Crystal record: In2GaSe3 (P1)

This crystal was built from InSe (R3m) by replacing 33.3% of the In by Ga in an ordered pattern.

We optimised the atoms and lattice with plane-wave r2SCAN+D3(BJ) in our DFT code. We then ran the hybrid HSE06@PBE (GPAW) on the result. For comparison we relaxed it with PBE+D3(BJ) (our DFT code).

Computing times, on virtual CPUs of a shared Intel Xeon (Granite Rapids) server
Method | k-points | One run
r2SCAN+D3(BJ) (our DFT code) | 5×5×3 | 2.4 min on 6 CPUs
r2SCAN+D3(BJ) (GPAW) | 5×5×3 | not given
PBE+D3(BJ) (our DFT code) | 5×5×3 | 3.5 min on 2 CPUs
r2SCAN (VASP) | 5×5×3 | not given
HSE06@PBE (GPAW) | 3×3×2 | not given
One run is the wall time to compute the 12-atom cell from scratch, at fixed geometry with those k-points, plus any analysis of its bands, orbitals and charges, which differs between methods.

The crystal is triclinic (P1). Its primitive cell in extended XYZ format, in Å:
12
Lattice="0.0011 -6.8101 -0.0013 -5.8965 -3.4041 -0.0041 1.9612 -1.1369 -8.3144" pbc="T T T"
Se -2.025 -5.764 -1.165
Se -3.974 -8.975 -1.173
Se 0.112 -2.282 -1.156
Se -3.894 -6.713 -4.369
Se 0.062 -6.897 -4.354
Se -2.077 -3.419 -4.348
Ga -3.934 -4.537 -5.495
Ga -3.927 -6.812 -0.024
In -0.009 -4.543 -5.542
In -1.965 -7.949 -5.711
In -3.932 -4.536 -8.123
In -0.008 -4.542 -8.301

Band gap (eV): r2SCAN+D3(BJ) gives 1.01, HSE06@PBE gives 1.21, PBE+D3(BJ) gives 0.43
Formation energy (eV/atom): r2SCAN+D3(BJ) gives −0.664, PBE+D3(BJ) gives −0.500
Volume per atom (Å³): r2SCAN+D3(BJ) gives 27.83, PBE+D3(BJ) gives 27.63
Bulk modulus (GPa): PBE+D3(BJ) gives 28

In r2SCAN+D3(BJ) the gap is direct; the valence edge is mainly Se p.

At 0 K, PBE+D3(BJ) finds no imaginary vibration at the zone centre.